Relaxed structures: Ge2SbGaTe5

In Ge2SbGaTe5, every Ga atom was replaced by Al, In or Bi. Each began in the structure of Ge2SbGaTe5, and the atoms and the lattice relaxed within its symmetry.

Ge2SbGaTe5 (P3m1), relaxed in rVV10:
{"group": "P3m1", "cell": {"a": 4.255, "c": 34.874}, "sites": [["Ga", "1a", 0, 0, 0.1673], ["Ga", "1a", 0, 0, 0.6688], ["Ge", "1a", 0, 0, 0.3297], ["Ge", "1a", 0, 0, 0.8312], ["Ge", "1b", "1/3", "2/3", 0.4386], ["Ge", "1c", "2/3", "1/3", 0.06], ["Sb", "1b", "1/3", "2/3", 0.948], ["Sb", "1c", "2/3", "1/3", 0.554], ["Te", "1a", 0, 0, 0.0049], ["Te", "1a", 0, 0, 0.5007], ["Te", "1b", "1/3", "2/3", 0.1064], ["Te", "1b", "1/3", "2/3", 0.288], ["Te", "1b", "1/3", "2/3", 0.61], ["Te", "1b", "1/3", "2/3", 0.7891], ["Te", "1c", "2/3", "1/3", 0.2054], ["Te", "1c", "2/3", "1/3", 0.3954], ["Te", "1c", "2/3", "1/3", 0.7073], ["Te", "1c", "2/3", "1/3", 0.8951]]}

Ge2SbInTe5 (P3m1), relaxed in rVV10:
{"group": "P3m1", "cell": {"a": 4.318, "c": 35.146}, "sites": [["Ge", "1a", 0, 0, 0.3303], ["Ge", "1a", 0, 0, 0.8333], ["Ge", "1b", "1/3", "2/3", 0.4373], ["Ge", "1c", "2/3", "1/3", 0.0567], ["In", "1a", 0, 0, 0.1645], ["In", "1a", 0, 0, 0.6668], ["Sb", "1b", "1/3", "2/3", 0.9482], ["Sb", "1c", "2/3", "1/3", 0.551], ["Te", "1a", 0, 0, 0.0058], ["Te", "1a", 0, 0, 0.5], ["Te", "1b", "1/3", "2/3", 0.1047], ["Te", "1b", "1/3", "2/3", 0.29], ["Te", "1b", "1/3", "2/3", 0.6074], ["Te", "1b", "1/3", "2/3", 0.7926], ["Te", "1c", "2/3", "1/3", 0.2078], ["Te", "1c", "2/3", "1/3", 0.3959], ["Te", "1c", "2/3", "1/3", 0.7101], ["Te", "1c", "2/3", "1/3", 0.8977]]}

Ge2SbInTe5 (P3m1), held on the lattice of Ge2SbGaTe5, relaxed in rVV10:
{"group": "P3m1", "cell": {"a": 4.254, "c": 34.878}, "sites": [["Ge", "1a", 0, 0, 0.3309], ["Ge", "1a", 0, 0, 0.833], ["Ge", "1b", "1/3", "2/3", 0.4375], ["Ge", "1c", "2/3", "1/3", 0.0569], ["In", "1a", 0, 0, 0.1651], ["In", "1a", 0, 0, 0.6672], ["Sb", "1b", "1/3", "2/3", 0.9476], ["Sb", "1c", "2/3", "1/3", 0.5509], ["Te", "1a", 0, 0, 0.0057], ["Te", "1a", 0, 0, 0.4987], ["Te", "1b", "1/3", "2/3", 0.1054], ["Te", "1b", "1/3", "2/3", 0.2897], ["Te", "1b", "1/3", "2/3", 0.6078], ["Te", "1b", "1/3", "2/3", 0.7916], ["Te", "1c", "2/3", "1/3", 0.2094], ["Te", "1c", "2/3", "1/3", 0.3951], ["Te", "1c", "2/3", "1/3", 0.7116], ["Te", "1c", "2/3", "1/3", 0.896]]}
